Relaxed structures: BaCu2HfSe4

Films of BaCu2HfSe4 with (001) faces were cut to different thicknesses. Each has the bulk's composition, and bare surfaces. Indices refer to the conventional cell of the ordered crystal (I222). The in-plane lattice was held at the bulk's, and all atoms relaxed.

BaCu2HfSe4 (I222), relaxed in HSE06:
{"group": "I222", "cell": {"a": 6.48, "b": 7.895, "c": 8.603}, "sites": [["Ba", "2a", 0, 0, 0], ["Cu", "4j", 0, 0.5, 0.1482], ["Hf", "2c", 0, 0, 0.5], ["Se", "8k", 0.2213, 0.1823, 0.3255]]}

BaCu2HfSe4 (I222), relaxed in PBEsol:
{"group": "I222", "cell": {"a": 6.287, "b": 7.671, "c": 8.477}, "sites": [["Ba", "2a", 0, 0, 0], ["Cu", "4j", 0, 0.5, 0.1436], ["Hf", "2c", 0, 0, 0.5], ["Se", "8k", 0.221, 0.1895, 0.3206]]}

The (001) surface of BaCu2HfSe4 (I222), 4.2 Å film, relaxed in HSE06:
8
Lattice="6.4794 0 0 0 7.896 0 0 0 16.0413" pbc="T T F"
Se 1.488 1.524 6.624
Se 4.991 6.372 6.624
Cu 3.24 0 6.763
Hf 0 0 8.021
Ba 3.24 3.948 8.021
Cu 3.24 0 9.279
Se 4.991 1.524 9.418
Se 1.488 6.372 9.418

The (001) surface of BaCu2HfSe4 (I222), 4.2 Å film, relaxed in PBEsol:
8
Lattice="6.287 0 0 0 7.6707 0 0 0 16.0413" pbc="T T F"
Se 1.435 1.502 6.565
Se 4.852 6.169 6.565
Cu 3.143 0 6.826
Hf 0 0 8.021
Ba 3.143 3.835 8.021
Cu 3.143 0 9.216
Se 4.852 1.502 9.476
Se 1.435 6.169 9.476

The (001) surface of BaCu2HfSe4 (I222), 4.2 Å film, relaxed in r2SCAN:
8
Lattice="6.4135 0 0 0 7.864 0 0 0 16.0413" pbc="T T F"
Se 1.474 1.508 6.593
Se 4.94 6.356 6.593
Cu 3.207 0 6.814
Hf 0 0 8.021
Ba 3.207 3.932 8.021
Cu 3.207 0 9.227
Se 4.94 1.508 9.449
Se 1.474 6.356 9.449

The (001) surface of BaCu2HfSe4 (I222), 8.5 Å film, relaxed in HSE06:
16
Lattice="6.4794 0 0 0 7.896 0 0 0 20.2797" pbc="T T F"
Cu 3.24 0 6.296
Se 1.551 1.555 6.456
Se 4.928 6.341 6.456
Hf 0 0 7.751
Ba 3.24 3.948 8.253
Cu 3.24 0 8.776
Se 5.063 1.387 9.316
Se 1.417 6.509 9.316
Se 1.823 2.561 10.964
Se 4.656 5.335 10.964
Cu 0 3.948 11.504
Ba 0 0 12.027
Hf 3.24 3.948 12.528
Se 4.791 2.393 13.824
Se 1.689 5.503 13.824
Cu 0 3.948 13.983

The (001) surface of BaCu2HfSe4 (I222), 8.5 Å film, relaxed in PBEsol:
16
Lattice="6.287 0 0 0 7.6707 0 0 0 20.2797" pbc="T T F"
Se 1.471 1.512 6.483
Se 4.816 6.159 6.483
Cu 3.143 0 6.833
Hf 0 0 7.869
Ba 3.143 3.835 8.159
Cu 3.143 0 9.247
Se 4.934 1.441 9.449
Se 1.353 6.23 9.449
Se 1.79 2.394 10.831
Se 4.497 5.276 10.831
Cu 0 3.835 11.033
Ba 0 0 12.121
Hf 3.143 3.835 12.411
Cu 0 3.835 13.446
Se 4.614 2.324 13.796
Se 1.673 5.347 13.796

The (001) surface of BaCu2HfSe4 (I222), 8.5 Å film, relaxed in r2SCAN:
16
Lattice="6.4135 0 0 0 7.864 0 0 0 20.2797" pbc="T T F"
Se 1.515 1.54 6.443
Se 4.898 6.324 6.443
Cu 3.207 0 6.538
Hf 0 0 7.783
Ba 3.207 3.932 8.191
Cu 3.207 0 8.954
Se 5.012 1.399 9.363
Se 1.401 6.465 9.363
Se 1.805 2.533 10.917
Se 4.608 5.331 10.917
Cu 0 3.932 11.326
Ba 0 0 12.089
Hf 3.207 3.932 12.496
Cu 0 3.932 13.741
Se 4.722 2.392 13.837
Se 1.692 5.472 13.837

The (001) surface of BaCu2HfSe4 (I222), 12.7 Å film, relaxed in HSE06:
24
Lattice="6.4794 0 0 0 7.896 0 0 0 24.5182" pbc="T T F"
Cu 3.24 0 6.456
Se 1.515 1.526 6.46
Se 4.964 6.37 6.46
Hf 0 0 7.82
Ba 3.24 3.948 8.097
Cu 3.24 0 8.964
Se 5.06 1.416 9.366
Se 1.419 6.48 9.366
Se 1.804 2.502 10.774
Se 4.676 5.394 10.774
Cu 0 3.948 10.976
Ba 0 0 12.259
Hf 3.24 3.948 12.259
Cu 0 3.948 13.542
Se 4.676 2.502 13.744
Se 1.804 5.394 13.744
Se 1.419 1.416 15.152
Se 5.06 6.48 15.152
Cu 3.24 0 15.554
Ba 3.24 3.948 16.421
Hf 0 0 16.698
Cu 3.24 0 18.062
Se 4.964 1.526 18.059
Se 1.515 6.37 18.059

The (001) surface of BaCu2HfSe4 (I222), 12.7 Å film, relaxed in PBEsol:
24
Lattice="6.287 0 0 0 7.6707 0 0 0 24.5182" pbc="T T F"
Se 1.454 1.492 6.502
Se 4.833 6.179 6.502
Cu 3.143 0 6.858
Hf 0 0 7.927
Ba 3.143 3.835 8.104
Cu 3.143 0 9.269
Se 4.919 1.451 9.489
Se 1.368 6.22 9.489
Se 1.757 2.376 10.748
Se 4.53 5.294 10.748
Cu 0 3.835 11.04
Ba 0 0 12.259
Hf 3.143 3.835 12.259
Cu 0 3.835 13.478
Se 4.53 2.376 13.77
Se 1.757 5.294 13.77
Se 1.368 1.451 15.029
Se 4.919 6.22 15.029
Cu 3.143 0 15.249
Ba 3.143 3.835 16.414
Hf 0 0 16.591
Cu 3.143 0 17.66
Se 4.833 1.492 18.016
Se 1.454 6.179 18.016

The (001) surface of BaCu2HfSe4 (I222), 12.7 Å film, relaxed in r2SCAN:
24
Lattice="6.4135 0 0 0 7.864 0 0 0 24.5182" pbc="T T F"
Se 1.494 1.513 6.435
Se 4.919 6.351 6.435
Cu 3.207 0 6.613
Hf 0 0 7.824
Ba 3.207 3.932 8.064
Cu 3.207 0 9.034
Se 5.004 1.418 9.385
Se 1.409 6.446 9.385
Se 1.779 2.49 10.76
Se 4.635 5.374 10.76
Cu 0 3.932 11.032
Ba 0 0 12.259
Hf 3.207 3.932 12.259
Cu 0 3.932 13.486
Se 4.635 2.49 13.758
Se 1.779 5.374 13.758
Se 1.409 1.418 15.133
Se 5.004 6.446 15.133
Cu 3.207 0 15.484
Ba 3.207 3.932 16.454
Hf 0 0 16.694
Cu 3.207 0 17.906
Se 4.919 1.513 18.084
Se 1.494 6.351 18.084
